Crystal record: Hg5Se4Te (R-3m)

This crystal was built from Pb5Se4Te (R-3m; itself made from PbSe by substitution) by replacing Pb by Hg.

How was it computed?
r2SCAN: meta-GGA DFT (our DFT code), gave the structure
HSE06: hybrid DFT (our DFT code), relaxed for itself
PBEsol: plane-wave DFT (our DFT code), relaxed for itself
PET-MAD-S 1.6: machine-learned potential, relaxed for itself

Computing times, on virtual CPUs of a shared AMD EPYC server
Method | k-points | One run
r2SCAN (our DFT code) | 8×8×8 | 1.7 min on 2 CPUs
PBEsol (our DFT code) | 8×8×8 | 92 s on 1 CPU
r2SCAN+rVV10 (VASP) | 8×8×8 | not given
mTASK (VASP) | 8×8×8 | not given
HISS (our DFT code) | 8×8×8 | 62 s on 16 CPUs
HSE06 (our DFT code) | 8×8×8 | 59 s on 16 CPUs
PET-MAD-S 1.6 | n/a | under 1 s on 1 CPU
One run is the wall time to compute the 10-atom cell from scratch, at fixed geometry with those k-points, plus any analysis of its bands, orbitals and charges, which differs between methods.

A machine-learned potential finds that this structure, once disturbed, distorts and gains at least 104 meV per atom. HSE06 tends to make a metal's bands too wide and its moments too large, so a GGA is often nearer to measurement. The density of states is a broadened average over interpolated bands, and can be 20% or more from the value at the Fermi level itself.

Where are the atoms?
The crystal is trigonal, R-3m (No. 166, hexagonal axes), with a = 4.094 Å, c = 50.701 Å. Its sites are Se 6c (0, 0, 0.0979), 6c (0, 0, 0.3007); Te 3b (0, 0, 1/2); Hg 6c (0, 0, 0.2039), 6c (0, 0, 0.3977), 3a (0, 0, 0).

What does the calculation predict?
Property | Method and value
Formation energy (eV/atom) | r2SCAN gives −0.104, HSE06 gives −0.091, PBEsol gives −0.105, PET-MAD-S 1.6 gives −0.097
Volume per atom (Å³) | r2SCAN gives 24.53, HSE06 gives 24.39, PBEsol gives 23.64, PET-MAD-S 1.6 gives 24.78
Density of states at E_F (states/eV per atom) | r2SCAN gives 0.39, HSE06 gives 0.31, PBEsol gives 0.42
Highest phonon at Γ (cm⁻¹) | r2SCAN gives 135, PET-MAD-S 1.6 gives 137

It has no band gap in r2SCAN. It has none in HISS or HSE06 either. With 11×11×11 k-points in place of 8×8×8, r2SCAN gives a density of states at E_F of 0.47 states/eV per atom.

What is known of its stability?
At 0 K, r2SCAN finds it unstable, with imaginary vibration at the zone centre (down to 78i cm⁻¹).